Relaxed structures: Cs2PdC2

Superlattices of Cs2PdC2 and Cs2PtC2 were built with (0001) interfaces. Each has n planes of Pd and then n of Pt, and n was varied. Each stands free: its atoms and lattice relaxed, so the two kinds of layer share one in-plane lattice. The two pure crystals are given unstrained, in the same structure.

Cs2PdC2 (P-3m1), relaxed in r2SCAN (VASP):
{"group": "P-3m1", "cell": {"a": 5.691, "c": 5.275}, "sites": [["C", "2c", 0, 0, 0.3801], ["Cs", "2d", "1/3", "2/3", 0.277], ["Pd", "1a", 0, 0, 0]]}

Cs4PdPtC4 (P-3m1), 1 + 1 superlattice, relaxed in r2SCAN (VASP):
{"group": "P-3m1", "cell": {"a": 5.693, "c": 10.498}, "sites": [["C", "2c", 0, 0, 0.1886], ["C", "2c", 0, 0, 0.3092], ["Cs", "2d", "1/3", "2/3", 0.1368], ["Cs", "2d", "1/3", "2/3", 0.6394], ["Pd", "1b", 0, 0, 0.5], ["Pt", "1a", 0, 0, 0]]}

Cs4PdPtC4 (P-3m1), 1 + 1 superlattice, relaxed in PBE (VASP):
{"group": "P-3m1", "cell": {"a": 5.755, "c": 10.547}, "sites": [["C", "2c", 0, 0, 0.1885], ["C", "2c", 0, 0, 0.3093], ["Cs", "2d", "1/3", "2/3", 0.135], ["Cs", "2d", "1/3", "2/3", 0.6375], ["Pd", "1b", 0, 0, 0.5], ["Pt", "1a", 0, 0, 0]]}

Cs4PdPtC4 (P-3m1), 2 + 2 superlattice, relaxed in r2SCAN (VASP):
{"group": "P-3m1", "cell": {"a": 5.688, "c": 21.023}, "sites": [["C", "2c", 0, 0, 0.0301], ["C", "2c", 0, 0, 0.2186], ["C", "2c", 0, 0, 0.2788], ["C", "2c", 0, 0, 0.4699], ["Cs", "2d", "1/3", "2/3", 0.1928], ["Cs", "2d", "1/3", "2/3", 0.4439], ["Cs", "2d", "1/3", "2/3", 0.6952], ["Cs", "2d", "1/3", "2/3", 0.944], ["Pd", "2c", 0, 0, 0.3743], ["Pt", "2c", 0, 0, 0.1243]]}

Cs4PdPtC4 (P-3m1), 2 + 2 superlattice, relaxed in PBE (VASP):
{"group": "P-3m1", "cell": {"a": 5.75, "c": 21.121}, "sites": [["C", "2c", 0, 0, 0.0302], ["C", "2c", 0, 0, 0.2186], ["C", "2c", 0, 0, 0.2789], ["C", "2c", 0, 0, 0.4699], ["Cs", "2d", "1/3", "2/3", 0.1919], ["Cs", "2d", "1/3", "2/3", 0.4431], ["Cs", "2d", "1/3", "2/3", 0.6942], ["Cs", "2d", "1/3", "2/3", 0.9429], ["Pd", "2c", 0, 0, 0.3743], ["Pt", "2c", 0, 0, 0.1243]]}
